Crystal record: CdMg4SSe4 (Imm2)

This crystal was built from CdZn4SSe4 (Imm2) by replacing Zn by Mg.

How was it computed?
The geometry is from PBE (VASP, 450 eV cutoff) under symmetry constraints. Single-point runs followed with the hybrid HSE06@PBE (GPAW). Values from the machine-learned potential PET-MAD-S 1.6 follow a separate relaxation.

Computing times, on virtual CPUs of a shared server
Method | k-points | One run
PBE (VASP) | 7×7×7 | not given
HSE06@PBE (GPAW) | 4×4×4 | 24 min on 6 CPUs
PET-MAD-S 1.6 | n/a | under 1 s on 1 CPU
One run is the wall time to compute the 10-atom cell from scratch, at fixed geometry with those k-points, plus any analysis of its bands, orbitals and charges, which differs between methods.

The formation energy's elemental references include the S8 molecule.

Where are the atoms?
data_CdMg4SSe4
_symmetry_space_group_name_H-M 'Imm2'
_symmetry_Int_Tables_number 44
_cell_length_a 4.232
_cell_length_b 21.107
_cell_length_c 5.97
_cell_angle_alpha 90
_cell_angle_beta 90
_cell_angle_gamma 90
loop_
_atom_site_label
_atom_site_fract_x
_atom_site_fract_y
_atom_site_fract_z
S1 0 0.5 0.2347
Mg1 0 0.403 0.0051
Mg2 0 0.2011 0.0026
Se1 0 0.1013 0.2551
Se2 0 0.3016 0.2522
Cd1 0 0 0.9852

Cd has 2 S at 2.59 and 2 Se at 2.68 Å.

What does the calculation predict?
Property | Method and value
Band gap (eV) | PBE gives 2.16, HSE06@PBE gives 3.04
Formation energy (eV/atom) | PBE gives −1.144, PET-MAD-S 1.6 gives −1.358
Volume per atom (Å³) | PBE gives 26.66, PET-MAD-S 1.6 gives 26.07
Bulk modulus (GPa) | PET-MAD-S 1.6 gives 50
Harmonic-mean electron mass (m_e) | PBE gives 0.193
Harmonic-mean hole mass (m_e) | PBE gives 0.49

In PBE the gap is direct; the valence edge is mainly Se p.

What is known of its stability?
At 0 K, PET-MAD-S 1.6 finds no imaginary vibration in a supercell of 80 atoms.